Crystal record: Sr3Ca2Bi2O2 (P-4m2)

This crystal was built from Sr5Bi2O2 (P4/mmm) by replacing 40% of the Sr by Ca in an ordered pattern.

Our DFT code relaxed the cell in HSE06, with our DFT code's soft PAW datasets, plane waves to 420 eV, Gaussian smearing of 0.02 eV. That geometry also served for MS2 (GPAW). A copy was also relaxed with r2SCAN (our DFT code) and the machine-learned potential MACE-MPA-0.

Computing times, on virtual CPUs of a shared AMD EPYC server
Method | k-points | One run
HSE06 (our DFT code) | 5×5×3 | 69 s on 2 CPUs
r2SCAN (our DFT code) | 5×5×3 | 40 s on 1 CPU
MS2 (GPAW) | 5×5×3 | not given
mBEEF (VASP) | 5×5×3 | not given
r2SCAN0 (VASP) | 3×3×2 | not given
MACE-MPA-0 | n/a | under 1 s on 1 CPU
One run is the wall time to compute the 9-atom cell from scratch, at fixed geometry with those k-points, plus any analysis of its bands, orbitals and charges, which differs between methods. Semilocal runs correct the energies, forces and stresses of r2SCAN0 (VASP) for a coarse k-mesh, and a single run's time leaves them out.

Spin-orbit coupling is left out of the properties listed below, though the crystal holds Bi.

The crystal is tetragonal (P-4m2). Its primitive cell in POSCAR format:
Sr3Ca2Bi2O2
1.0
4.9602 0 0
0 4.9602 0
0 0 9.8947
O Sr Ca Bi
2 3 2 2
Direct
0 0 0.2438
0 0 0.7562
0 0 0
0 0.5 0.7175
0.5 0 0.2825
0 0.5 0.2799
0.5 0 0.7201
0.5 0.5 0
0.5 0.5 0.5

At 0 K, HSE06 finds it unstable, with imaginary vibration at the zone centre (down to 55i cm⁻¹).

Property | Method and value
Band gap (eV) | HSE06 gives 1.20, r2SCAN gives 0.96, MS2 gives 0.73
Formation energy (eV/atom) | HSE06 gives −1.796, r2SCAN gives −1.929, MACE-MPA-0 gives −1.773
Volume per atom (Å³) | HSE06 gives 27.05, r2SCAN gives 27.06, MACE-MPA-0 gives 27.75
Bulk modulus (GPa) | MACE-MPA-0 gives 45
Harmonic-mean electron mass (m_e) | r2SCAN gives 0.226
Harmonic-mean hole mass (m_e) | r2SCAN gives 0.22

In HSE06 the gap is direct. r2SCAN0 typically makes a semiconductor's gap 0.7 eV too wide. The hybrid r2SCAN0 in the program VASP disagrees on the band gap, giving 2.12 eV.